Crystal record: TiMnIr2Br12 (C2)

This crystal was built from TiIrBr6 (C2; itself made from IrCl3 by substitution) by rearranging the Ti and Ir atoms into a pattern of space group C2/c, then replacing 50% of the Ti by Mn in an ordered pattern.

How was it computed?
We optimised the atoms and lattice with plane-wave rev-vdW-DF2 in VASP, keeping the symmetry. We then ran the hybrid HSE06 (VASP) on the result.

Computing times, on virtual CPUs of a shared server
Method | k-points | One run
rev-vdW-DF2 (VASP) | 4×3×3 | not given
r2SCAN (GPAW) | 4×3×3 | 25 min on 8 CPUs
HSE06 (VASP) | 2×2×2 | not given
One run is the wall time to compute the 16-atom cell from scratch, at fixed geometry with those k-points, plus any analysis of its bands, orbitals and charges, which differs between methods.

Spin-orbit coupling is left out of the properties listed below, though the crystal holds Ir. The formation energy's elemental references include the Br2 molecule and antiferromagnetic fcc Mn. The spins were started parallel, and another order may lie lower.

Where are the atoms?
The crystal is monoclinic (C2). Its primitive cell in extended XYZ format, in Å:
16
Lattice="-6.4542 0 0.0732 1.1069 -5.5346 6.0676 1.1069 5.5346 6.0676" pbc="T T T"
Mn -2.12 1.782 6.104
Ir 1.107 -3.681 6.068
Ir -2.12 -1.858 6.104
Br -0.936 3.653 7.544
Br -4.199 -1.928 7.502
Br -0.041 -1.928 4.706
Br -3.305 3.653 4.665
Br -3.128 -0.087 4.641
Br 1.221 0.035 10.714
Br -5.461 0.035 1.494
Br -1.112 -0.087 7.568
Br -0.976 -3.614 7.477
Br -4.287 2.005 7.663
Br 0.046 2.005 4.545
Br -3.264 -3.614 4.731
Ti 1.107 3.628 6.068

What does the calculation predict?
Property | rev-vdW-DF2 | HSE06
Band gap (eV) | 0.43 | 1.71
Formation energy (eV/atom) | −0.889 | n/a
Spin moment per atom (μB) | 0.31 | 0.31
Volume per atom (Å³) | 27.15 | n/a

In rev-vdW-DF2 the valence edge is mainly Br p and Mn d; the conduction edge is mainly Ti d.

What is known of its stability?
Its rev-vdW-DF2 energy of mixing from TiIrBr6 and MnIrBr6 in the C2/c structure is −31 meV/atom.